Relaxed structures: Au4N3Br2Cl

A uniaxial stress strained Au4N3Br2Cl along [100]. Positive strain is tensile. Indices refer to the conventional cell of the ordered crystal (C2). The atoms and the rest of the lattice relaxed, so that the only stress is the imposed one.

Au4N3Br2Cl (C2), relaxed in r2SCAN (VASP) (doubtful):
{"group": "C2", "cell": {"a": 11.46, "b": 5.229, "c": 8.206, "beta": 126.2}, "sites": [["Au", "4c", 0.1263, 0.5359, 0.4176], ["Au", "4c", 0.1642, 0.223, 0.1014], ["Br", "4c", 0.1718, 0.3203, 0.8084], ["Cl", "2b", 0, 0.835, 0.5], ["N", "2a", 0, 0.4736, 0], ["N", "4c", 0.1759, 0.1985, 0.3583]]}

Au4N3Br2Cl (C2), -3% uniaxial strain along [100], relaxed in r2SCAN (VASP):
{"group": "C2", "cell": {"a": 11.113, "b": 5.342, "c": 8.094, "beta": 125.19}, "sites": [["Au", "4c", 0.1268, 0.5387, 0.4156], ["Au", "4c", 0.1653, 0.2208, 0.1007], ["Br", "4c", 0.1777, 0.3152, 0.8081], ["Cl", "2b", 0, 0.8369, 0.5], ["N", "2a", 0, 0.4717, 0], ["N", "4c", 0.1747, 0.2031, 0.3591]]}

Au4N3Br2Cl (C2), -3% uniaxial strain along [100], relaxed in PBE (Quantum ESPRESSO):
{"group": "C2", "cell": {"a": 11.285, "b": 5.424, "c": 8.258, "beta": 125.35}, "sites": [["Au", "4c", 0.1287, 0.5324, 0.4221], ["Au", "4c", 0.1656, 0.2244, 0.1016], ["Br", "4c", 0.1766, 0.3209, 0.8109], ["Cl", "2b", 0, 0.8281, 0.5], ["N", "2a", 0, 0.4687, 0], ["N", "4c", 0.176, 0.2059, 0.3586]]}

Au4N3Br2Cl (C2), -1.5% uniaxial strain along [100], relaxed in r2SCAN (VASP):
{"group": "C2", "cell": {"a": 11.284, "b": 5.288, "c": 8.149, "beta": 125.7}, "sites": [["Au", "4c", 0.1265, 0.5374, 0.4166], ["Au", "4c", 0.1647, 0.2219, 0.101], ["Br", "4c", 0.1748, 0.3176, 0.8082], ["Cl", "2b", 0, 0.8358, 0.5], ["N", "2a", 0, 0.4727, 0], ["N", "4c", 0.1753, 0.2009, 0.3587]]}

Au4N3Br2Cl (C2), -1.5% uniaxial strain along [100], relaxed in PBE (Quantum ESPRESSO):
{"group": "C2", "cell": {"a": 11.459, "b": 5.364, "c": 8.312, "beta": 125.84}, "sites": [["Au", "4c", 0.1283, 0.5316, 0.4227], ["Au", "4c", 0.1651, 0.2252, 0.1021], ["Br", "4c", 0.1734, 0.3233, 0.8106], ["Cl", "2b", 0, 0.8278, 0.5], ["N", "2a", 0, 0.4693, 0], ["N", "4c", 0.1765, 0.2034, 0.3583]]}

Au4N3Br2Cl (C2), +1.5% uniaxial strain along [100], relaxed in r2SCAN (VASP):
{"group": "C2", "cell": {"a": 11.631, "b": 5.164, "c": 8.28, "beta": 126.68}, "sites": [["Au", "4c", 0.1261, 0.5336, 0.4196], ["Au", "4c", 0.1638, 0.2247, 0.1024], ["Br", "4c", 0.1683, 0.3234, 0.809], ["Cl", "2b", 0, 0.8345, 0.5], ["N", "2a", 0, 0.4753, 0], ["N", "4c", 0.1764, 0.1955, 0.358]]}

Au4N3Br2Cl (C2), +1.5% uniaxial strain along [100], relaxed in PBE (Quantum ESPRESSO):
{"group": "C2", "cell": {"a": 11.812, "b": 5.253, "c": 8.41, "beta": 126.78}, "sites": [["Au", "4c", 0.1276, 0.5296, 0.4237], ["Au", "4c", 0.1643, 0.227, 0.1028], ["Br", "4c", 0.1681, 0.3276, 0.8109], ["Cl", "2b", 0, 0.8263, 0.5], ["N", "2a", 0, 0.47, 0], ["N", "4c", 0.1778, 0.1997, 0.358]]}

Au4N3Br2Cl (C2), +3% uniaxial strain along [100], relaxed in r2SCAN (VASP) (doubtful):
{"group": "C2", "cell": {"a": 11.803, "b": 5.1, "c": 8.352, "beta": 127.17}, "sites": [["Au", "4c", 0.1258, 0.5317, 0.421], ["Au", "4c", 0.1636, 0.2265, 0.1035], ["Br", "4c", 0.1653, 0.3261, 0.8099], ["Cl", "2b", 0, 0.8336, 0.5], ["N", "2a", 0, 0.4763, 0], ["N", "4c", 0.177, 0.1928, 0.3577]]}

Au4N3Br2Cl (C2), +3% uniaxial strain along [100], relaxed in PBE (Quantum ESPRESSO):
{"group": "C2", "cell": {"a": 11.986, "b": 5.194, "c": 8.462, "beta": 127.21}, "sites": [["Au", "4c", 0.1273, 0.5288, 0.4243], ["Au", "4c", 0.1639, 0.2279, 0.1034], ["Br", "4c", 0.1654, 0.3297, 0.811], ["Cl", "2b", 0, 0.8261, 0.5], ["N", "2a", 0, 0.4702, 0], ["N", "4c", 0.1784, 0.1976, 0.3578]]}

Au4N3Br2Cl (C2), +3% uniaxial strain along [100], other dimensions held, relaxed in r2SCAN (VASP):
{"group": "C2", "cell": {"a": 11.803, "b": 5.228, "c": 8.293, "beta": 127.01}, "sites": [["Au", "4c", 0.1279, 0.5333, 0.4204], ["Au", "4c", 0.1637, 0.2258, 0.1021], ["Br", "4c", 0.1694, 0.3248, 0.8102], ["Cl", "2b", 0, 0.8278, 0.5], ["N", "2a", 0, 0.4692, 0], ["N", "4c", 0.1775, 0.1997, 0.3584]]}

Au4N3Br2Cl (C2), +3% uniaxial strain along [100], other dimensions held, relaxed in PBE (Quantum ESPRESSO):
{"group": "C2", "cell": {"a": 11.986, "b": 5.307, "c": 8.449, "beta": 127.13}, "sites": [["Au", "4c", 0.1297, 0.5278, 0.426], ["Au", "4c", 0.1642, 0.2292, 0.103], ["Br", "4c", 0.1683, 0.3297, 0.8126], ["Cl", "2b", 0, 0.8185, 0.5], ["N", "2a", 0, 0.4654, 0], ["N", "4c", 0.1789, 0.2034, 0.3582]]}
